Relaxed structures: CsInBr2

In CsInBr2, every Br atom was replaced by Cl or I. Each began in the structure of CsInBr2, and the atoms and the lattice relaxed within its symmetry.

CsInBr2 (R-3m), relaxed in LDA (CP2K):
{"group": "R-3m", "cell": {"a": 4.82, "c": 22.849}, "sites": [["Br", "6c", 0, 0, 0.2409], ["Cs", "3a", 0, 0, 0], ["In", "3b", 0, 0, 0.5]]}

CsInCl2 (R-3m), unstable to distortion according to a learned potential, relaxed in PBEsol (our DFT code):
{"group": "R-3m", "cell": {"a": 4.68, "c": 22.588}, "sites": [["Cl", "6c", 0, 0, 0.2419], ["Cs", "3a", 0, 0, 0], ["In", "3b", 0, 0, 0.5]]}

CsInCl2 (R-3m), unstable to distortion according to a learned potential, relaxed in mBEEF (VASP):
{"group": "R-3m", "cell": {"a": 4.822, "c": 23.422}, "sites": [["Cl", "6c", 0, 0, 0.2431], ["Cs", "3a", 0, 0, 0], ["In", "3b", 0, 0, 0.5]]}

CsInCl2 (R-3m), unstable to distortion according to a learned potential, relaxed in LAK (VASP):
{"group": "R-3m", "cell": {"a": 4.804, "c": 22.987}, "sites": [["Cl", "6c", 0, 0, 0.2438], ["Cs", "3a", 0, 0, 0], ["In", "3b", 0, 0, 0.5]]}

CsInCl2 (R-3m), unstable to distortion according to a learned potential, relaxed in LDA (CP2K):
{"group": "R-3m", "cell": {"a": 4.646, "c": 21.706}, "sites": [["Cl", "6c", 0, 0, 0.2414], ["Cs", "3a", 0, 0, 0], ["In", "3b", 0, 0, 0.5]]}

CsInI2 (R-3m), relaxed in PBEsol (our DFT code):
{"group": "R-3m", "cell": {"a": 5.099, "c": 25.177}, "sites": [["Cs", "3a", 0, 0, 0], ["I", "6c", 0, 0, 0.2398], ["In", "3b", 0, 0, 0.5]]}

CsInI2 (R-3m), relaxed in mBEEF (VASP):
{"group": "R-3m", "cell": {"a": 5.318, "c": 25.9}, "sites": [["Cs", "3a", 0, 0, 0], ["I", "6c", 0, 0, 0.2415], ["In", "3b", 0, 0, 0.5]]}

CsInI2 (R-3m), relaxed in LAK (VASP):
{"group": "R-3m", "cell": {"a": 5.302, "c": 25.917}, "sites": [["Cs", "3a", 0, 0, 0], ["I", "6c", 0, 0, 0.2431], ["In", "3b", 0, 0, 0.5]]}

CsInI2 (R-3m), relaxed in LDA (CP2K):
{"group": "R-3m", "cell": {"a": 5.03, "c": 24.675}, "sites": [["Cs", "3a", 0, 0, 0], ["I", "6c", 0, 0, 0.2398], ["In", "3b", 0, 0, 0.5]]}

CsInCl2 (R-3m), held on the lattice of CsInBr2, relaxed in r2SCAN (our DFT code):
{"group": "R-3m", "cell": {"a": 4.955, "c": 23.922}, "sites": [["Cl", "6c", 0, 0, 0.2424], ["Cs", "3a", 0, 0, 0], ["In", "3b", 0, 0, 0.5]]}

CsInCl2 (R-3m), held on the lattice of CsInBr2, relaxed in PBEsol (our DFT code):
{"group": "R-3m", "cell": {"a": 4.855, "c": 23.592}, "sites": [["Cl", "6c", 0, 0, 0.2422], ["Cs", "3a", 0, 0, 0], ["In", "3b", 0, 0, 0.5]]}

CsInCl2 (R-3m), held on the lattice of CsInBr2, relaxed in mBEEF (VASP):
{"group": "R-3m", "cell": {"a": 5.025, "c": 24.286}, "sites": [["Cl", "6c", 0, 0, 0.2439], ["Cs", "3a", 0, 0, 0], ["In", "3b", 0, 0, 0.5]]}

CsInCl2 (R-3m), held on the lattice of CsInBr2, relaxed in LAK (VASP):
{"group": "R-3m", "cell": {"a": 5.008, "c": 24.121}, "sites": [["Cl", "6c", 0, 0, 0.2447], ["Cs", "3a", 0, 0, 0], ["In", "3b", 0, 0, 0.5]]}

CsInCl2 (R-3m), held on the lattice of CsInBr2, relaxed in LDA (CP2K):
{"group": "R-3m", "cell": {"a": 4.819, "c": 22.854}, "sites": [["Cl", "6c", 0, 0, 0.2423], ["Cs", "3a", 0, 0, 0], ["In", "3b", 0, 0, 0.5]]}
